Relaxed structures: Ba5Sn2Bi

One point defect at a time was put into Ba5Sn2Bi: Sn vacancy; Bi vacancy. The perfect cell has 32 atoms. Its lattice was held, and the atoms relaxed.

Ba5Sn2Bi (I4/mcm), relaxed in r2SCAN:
{"group": "I4/mcm", "cell": {"a": 9.206, "c": 16.555}, "sites": [["Ba", "4c", 0, 0, 0], ["Ba", "16l", 0.1736, 0.3264, 0.3571], ["Bi", "4a", 0, 0, 0.25], ["Sn", "8h", 0.1167, 0.3833, 0]]}

Ba5Sn2Bi (I4/mcm), relaxed in PBEsol:
{"group": "I4/mcm", "cell": {"a": 9.086, "c": 16.021}, "sites": [["Ba", "4c", 0, 0, 0], ["Ba", "16l", 0.1734, 0.3266, 0.3557], ["Bi", "4a", 0, 0, 0.25], ["Sn", "8h", 0.1174, 0.3826, 0]]}

A neutral Sn vacancy in Ba5Sn2Bi (I4/mcm), 32-atom cell, relaxed in r2SCAN:
{"group": "Cmm2", "cell": {"a": 13.019, "b": 16.555, "c": 13.019}, "sites": [["Ba", "4d", 0.2431, 0, 0.9961], ["Ba", "4d", 0.2463, 0.5, 0.5], ["Ba", "4e", 0, 0.1428, 0.4224], ["Ba", "4e", 0, 0.1438, 0.0804], ["Ba", "4e", 0, 0.3532, 0.9162], ["Ba", "4e", 0, 0.3574, 0.5788], ["Ba", "8f", 0.17, 0.3584, 0.253], ["Ba", "8f", 0.1723, 0.1433, 0.748], ["Bi", "4c", 0.25, 0.25, 0.4977], ["Bi", "4c", 0.25, 0.25, 0.9997], ["Sn", "2a", 0, 0, 0.6327], ["Sn", "2a", 0, 0, 0.8678], ["Sn", "2b", 0, 0.5, 0.3709], ["Sn", "4d", 0.1177, 0.5, 0.7541], ["Sn", "4d", 0.1194, 0, 0.2507]]}

A neutral Sn vacancy in Ba5Sn2Bi (I4/mcm), 32-atom cell, relaxed in PBEsol:
{"group": "Cmm2", "cell": {"a": 12.849, "b": 16.021, "c": 12.849}, "sites": [["Ba", "4d", 0.2417, 0, 0.9955], ["Ba", "4d", 0.2471, 0.5, 0.5001], ["Ba", "4e", 0, 0.1442, 0.08], ["Ba", "4e", 0, 0.1445, 0.422], ["Ba", "4e", 0, 0.3534, 0.9189], ["Ba", "4e", 0, 0.3557, 0.579], ["Ba", "8f", 0.1703, 0.358, 0.252], ["Ba", "8f", 0.1725, 0.1449, 0.748], ["Bi", "4c", 0.25, 0.25, 0.0004], ["Bi", "4c", 0.25, 0.25, 0.4971], ["Sn", "2a", 0, 0, 0.6316], ["Sn", "2a", 0, 0, 0.868], ["Sn", "2b", 0, 0.5, 0.3712], ["Sn", "4d", 0.1185, 0.5, 0.7541], ["Sn", "4d", 0.1198, 0, 0.2512]]}

A neutral Bi vacancy in Ba5Sn2Bi (I4/mcm), 32-atom cell, relaxed in r2SCAN:
{"group": "C222", "cell": {"a": 13.019, "b": 16.555, "c": 13.019}, "sites": [["Ba", "4g", 0, 0.2313, 0], ["Ba", "4h", 0, 0.2371, 0.5], ["Ba", "8l", 0.0758, 0.3889, 0.7436], ["Ba", "8l", 0.0823, 0.1039, 0.7493], ["Ba", "8l", 0.2445, 0.3933, 0.4202], ["Ba", "8l", 0.2477, 0.3908, 0.0777], ["Bi", "2a", 0, 0, 0], ["Bi", "2c", 0, 0.5, 0.5], ["Bi", "2d", 0, 0, 0.5], ["Sn", "4k", 0.25, 0.25, 0.631], ["Sn", "4k", 0.25, 0.25, 0.8664], ["Sn", "8l", 0.1323, 0.2477, 0.2493]]}

A neutral Bi vacancy in Ba5Sn2Bi (I4/mcm), 32-atom cell, relaxed in PBEsol:
{"group": "C222", "cell": {"a": 12.849, "b": 16.021, "c": 12.849}, "sites": [["Ba", "4g", 0, 0.2305, 0], ["Ba", "4h", 0, 0.2412, 0.5], ["Ba", "8l", 0.0772, 0.3906, 0.7452], ["Ba", "8l", 0.0808, 0.1034, 0.7487], ["Ba", "8l", 0.2465, 0.3947, 0.421], ["Ba", "8l", 0.2476, 0.392, 0.0788], ["Bi", "2a", 0, 0, 0], ["Bi", "2c", 0, 0.5, 0.5], ["Bi", "2d", 0, 0, 0.5], ["Sn", "4k", 0.25, 0.25, 0.6306], ["Sn", "4k", 0.25, 0.25, 0.8679], ["Sn", "8l", 0.1314, 0.2484, 0.2496]]}
